Relaxed structures: In2GaP3

One point defect at a time was put into In2GaP3: P vacancy (site 6 of 6); In-on-Ga antisite (site 2 of 2); Ga-on-In antisite (site 1 of 4). The perfect cell has 36 atoms. Its lattice was held, and the atoms relaxed.

In2GaP3 (P3m1), relaxed in r2SCAN:
{"group": "P3m1", "cell": {"a": 4.069, "c": 20.016}, "sites": [["Ga", "1a", 0, 0, 0.9941], ["Ga", "1b", "1/3", "2/3", 0.8402], ["In", "1a", 0, 0, 0.5035], ["In", "1b", "1/3", "2/3", 0.3305], ["In", "1c", "2/3", "1/3", 0.1574], ["In", "1c", "2/3", "1/3", 0.6766], ["P", "1a", 0, 0, 0.1119], ["P", "1a", 0, 0, 0.6307], ["P", "1b", "1/3", "2/3", 0.4576], ["P", "1b", "1/3", "2/3", 0.9585], ["P", "1c", "2/3", "1/3", 0.2846], ["P", "1c", "2/3", "1/3", 0.8045]]}

In2GaP3 (P3m1), relaxed in PBEsol:
{"group": "P3m1", "cell": {"a": 4.052, "c": 19.929}, "sites": [["Ga", "1a", 0, 0, 0.006], ["Ga", "1c", "2/3", "1/3", 0.16], ["In", "1a", 0, 0, 0.4964], ["In", "1b", "1/3", "2/3", 0.3234], ["In", "1b", "1/3", "2/3", 0.8424], ["In", "1c", "2/3", "1/3", 0.6695], ["P", "1a", 0, 0, 0.3694], ["P", "1a", 0, 0, 0.888], ["P", "1b", "1/3", "2/3", 0.1956], ["P", "1b", "1/3", "2/3", 0.7154], ["P", "1c", "2/3", "1/3", 0.0415], ["P", "1c", "2/3", "1/3", 0.5424]]}

A neutral P vacancy (site 6 of 6) in In2GaP3 (P3m1), 36-atom cell, relaxed in r2SCAN:
35
Lattice="0 7.0472 0 -6.1031 3.5236 0 0 0 20.0161" pbc="T T T"
Ga -1.522 3.228 0.032
P -5.99 3.522 2.058
P -4.011 6.95 2.058
P -1.96 3.48 2.266
In -1.936 5.9 3.04
In -4.043 9.297 3.04
In -5.981 5.802 3.152
P -2.004 5.866 5.619
P -4.048 9.373 5.619
P -6.074 5.856 5.69
In -4.029 4.675 6.586
In -6.082 8.225 6.591
In -2.027 8.202 6.591
P -2.051 1.186 9.151
P -4.086 4.708 9.154
P -0.019 4.707 9.151
In -2.057 3.536 10.099
In -4.086 7.064 10.099
In -0.023 7.054 10.099
P -2.087 3.554 12.658
P -4.121 7.111 12.662
P -0.081 7.061 12.662
In -4.132 2.423 13.631
In -0.037 2.371 13.566
In -2.131 5.891 13.631
P -0.112 2.414 16.13
P -4.186 2.471 16.214
P -2.198 5.913 16.214
Ga -2.143 1.254 16.799
Ga -0.123 4.753 16.799
Ga -4.312 4.839 17.25
P -6.048 8.234 19.148
P -2.017 8.168 19.148
Ga -5.975 3.577 19.653
Ga -4.051 6.91 19.653

A neutral P vacancy (site 6 of 6) in In2GaP3 (P3m1), 36-atom cell, relaxed in PBEsol:
35
Lattice="0 7.0182 0 -6.078 3.5091 0 0 0 19.9289" pbc="T T T"
Ga -1.517 3.215 0.032
P -5.96 3.507 2.034
P -3.991 6.917 2.034
P -1.948 3.464 2.269
In -1.925 5.879 3.022
In -4.028 9.254 3.022
In -5.948 5.773 3.138
P -1.995 5.843 5.591
P -4.032 9.333 5.591
P -6.048 5.831 5.666
In -4.011 4.655 6.556
In -6.057 8.192 6.562
In -2.019 8.168 6.562
P -2.043 1.182 9.112
P -4.07 4.689 9.115
P -0.019 4.687 9.112
In -2.049 3.522 10.057
In -4.069 7.036 10.057
In -0.024 7.024 10.057
P -2.079 3.54 12.607
P -0.087 7.032 12.611
P -4.107 7.087 12.611
In -0.038 2.361 13.51
In -4.119 2.419 13.578
In -2.128 5.866 13.578
P -0.114 2.405 16.063
P -4.176 2.472 16.151
P -2.203 5.89 16.151
Ga -2.143 1.253 16.727
Ga -0.131 4.738 16.727
Ga -4.299 4.821 17.183
P -2.007 8.118 19.07
P -6.008 8.206 19.07
Ga -5.919 3.585 19.545
Ga -4.038 6.843 19.545

A neutral In-on-Ga antisite (site 2 of 2) in In2GaP3 (P3m1), 36-atom cell, relaxed in r2SCAN:
{"group": "P31m", "cell": {"a": 7.047, "c": 20.016}, "sites": [["Ga", "2b", "1/3", "2/3", 0.8402], ["Ga", "3c", 0, 0.3349, 0.9959], ["In", "1a", 0, 0, 0.3303], ["In", "1a", 0, 0, 0.8387], ["In", "2b", "1/3", "2/3", 0.3306], ["In", "3c", 0, 0.3326, 0.5026], ["In", "3c", 0, 0.6629, 0.6748], ["In", "3c", 0, 0.6676, 0.1584], ["P", "1a", 0, 0, 0.4569], ["P", "1a", 0, 0, 0.9648], ["P", "2b", "1/3", "2/3", 0.4575], ["P", "2b", "1/3", "2/3", 0.9588], ["P", "3c", 0, 0.3305, 0.6294], ["P", "3c", 0, 0.3348, 0.1134], ["P", "3c", 0, 0.648, 0.8021], ["P", "3c", 0, 0.6667, 0.2852]]}

A neutral In-on-Ga antisite (site 2 of 2) in In2GaP3 (P3m1), 36-atom cell, relaxed in PBEsol:
{"group": "P31m", "cell": {"a": 7.018, "c": 19.929}, "sites": [["Ga", "2b", "1/3", "2/3", 0.84], ["Ga", "3c", 0, 0.335, 0.9957], ["In", "1a", 0, 0, 0.3304], ["In", "1a", 0, 0, 0.8386], ["In", "2b", "1/3", "2/3", 0.3306], ["In", "3c", 0, 0.3326, 0.5026], ["In", "3c", 0, 0.663, 0.6748], ["In", "3c", 0, 0.6676, 0.1585], ["P", "1a", 0, 0, 0.4569], ["P", "1a", 0, 0, 0.9649], ["P", "2b", "1/3", "2/3", 0.4575], ["P", "2b", "1/3", "2/3", 0.9589], ["P", "3c", 0, 0.3305, 0.6294], ["P", "3c", 0, 0.3348, 0.1135], ["P", "3c", 0, 0.6484, 0.802], ["P", "3c", 0, 0.6667, 0.2852]]}

A neutral Ga-on-In antisite (site 1 of 4) in In2GaP3 (P3m1), 36-atom cell, relaxed in r2SCAN:
{"group": "P31m", "cell": {"a": 7.047, "c": 20.016}, "sites": [["Ga", "1a", 0, 0, 0.156], ["Ga", "3c", 0, 0.3342, 0.8415], ["Ga", "3c", 0, 0.6701, 0.9966], ["In", "1a", 0, 0, 0.6767], ["In", "2b", "1/3", "2/3", 0.1575], ["In", "2b", "1/3", "2/3", 0.6766], ["In", "3c", 0, 0.3288, 0.328], ["In", "3c", 0, 0.6659, 0.5023], ["P", "1a", 0, 0, 0.276], ["P", "1a", 0, 0, 0.8055], ["P", "2b", "1/3", "2/3", 0.2844], ["P", "2b", "1/3", "2/3", 0.805], ["P", "3c", 0, 0.3319, 0.4558], ["P", "3c", 0, 0.3352, 0.9603], ["P", "3c", 0, 0.6665, 0.6301], ["P", "3c", 0, 0.6832, 0.115]]}

A neutral Ga-on-In antisite (site 1 of 4) in In2GaP3 (P3m1), 36-atom cell, relaxed in PBEsol:
{"group": "P31m", "cell": {"a": 7.018, "c": 19.929}, "sites": [["Ga", "1a", 0, 0, 0.1562], ["Ga", "3c", 0, 0.3342, 0.8412], ["Ga", "3c", 0, 0.6699, 0.9964], ["In", "1a", 0, 0, 0.6768], ["In", "2b", "1/3", "2/3", 0.1576], ["In", "2b", "1/3", "2/3", 0.6766], ["In", "3c", 0, 0.3288, 0.3281], ["In", "3c", 0, 0.6659, 0.5024], ["P", "1a", 0, 0, 0.2762], ["P", "1a", 0, 0, 0.8054], ["P", "2b", "1/3", "2/3", 0.2845], ["P", "2b", "1/3", "2/3", 0.8049], ["P", "3c", 0, 0.3319, 0.4558], ["P", "3c", 0, 0.3352, 0.9603], ["P", "3c", 0, 0.6665, 0.63], ["P", "3c", 0, 0.6829, 0.1151]]}
